Computed properties of VCrGe2O8 (Imm2)

This crystal was built from CrGeO4 (I41md) by replacing 50% of the Cr by V in an ordered pattern.

We optimised the atoms and lattice with plane-wave r2SCAN in our DFT code, keeping the symmetry. We then ran optB88-vdW+U (VASP; U = 3.25 eV on V d, U = 3.5 eV on Cr d) on the result. For comparison we relaxed it with the machine-learned potential MACE-MPA-0.

Computing times, on virtual CPUs of a shared AMD EPYC server
Method | k-points | One run
r2SCAN (our DFT code) | 7×7×7 | 2.2 min on 1 CPU
optB88-vdW+U (VASP) | 7×7×7 | not given
LAK (VASP) | 7×7×7 | not given
TM (VASP) | 7×7×7 | not given
HSE06 (our DFT code) | 7×7×7 | 2.3 min on 12 CPUs
MACE-MPA-0 | n/a | under 1 s on 1 CPU
PBEsol+DMFT (w2dynamics) | 8×8×8 | not given
One run is the wall time to compute the 12-atom cell from scratch, at fixed geometry with those k-points, plus any analysis of its bands, orbitals and charges, which differs between methods. DMFT's k-points and times are for primitive cells, which can have fewer atoms, and one run covers its bands and all the iterations of its loop.

r2SCAN tends to overstate a metal's moments. Bulk VCrGe2O8 was computed with parallel spins. At its relaxed geometry under PBEsol, the lower of two antiparallel starts ends about 30 meV per magnetic atom higher, and no other order was tried.

{"space_group": "Imm2 (No. 44)", "abc_angstrom": [6.231, 6.282, 5.814], "angles": [90, 90, 90], "sites": [["O", "4d", 0, 0.1942, 0.4981], ["O", "4c", 0.3024, 0, 0.2427], ["O", "4d", 0, 0.1943, 0.998], ["O", "4c", 0.3034, 0, 0.7548], ["V", "2a", 0, 0, 0.7546], ["Cr", "2b", 0, 0.5, 0.0002], ["Ge", "2a", 0, 0, 0.2504], ["Ge", "2b", 0.5, 0, 0.0004]]}

At 0 K, PBEsol in our DFT code finds no imaginary vibration at the zone centre. Its r2SCAN energy of mixing from CrGeO4 and VGeO4 in the I41md structure is +4 meV/atom.

Property | r2SCAN | optB88-vdW+U | MACE-MPA-0
Band gap (eV) | 0.00 | 0.13 | n/a
Formation energy (eV/atom) | −2.094 | n/a | n/a
Spin moment per atom (μB) | 0.25 | 0.25 | n/a
Volume per atom (Å³) | 9.48 | n/a | 10.06
Bulk modulus (GPa) | 250 | n/a | 195

It has no band gap in r2SCAN, and the states at the Fermi level are mainly V d and Cr d. Dynamical mean-field theory (PBEsol+DMFT in w2dynamics; U = 5.7 eV and J = 0.7 eV on Cr d; U = 5.8 eV and J = 0.64 eV on V d; a static U of 8 eV on O p) describes the paramagnet at 600 K. Such results depend on U and J, and a gap is typically 0.6 eV off. The paramagnet is an insulator, whose states are 69% V and Cr d just below the gap and 87% just above. It has a gap of about 1.4 eV and unscreened d moments of up to 2.9 μB.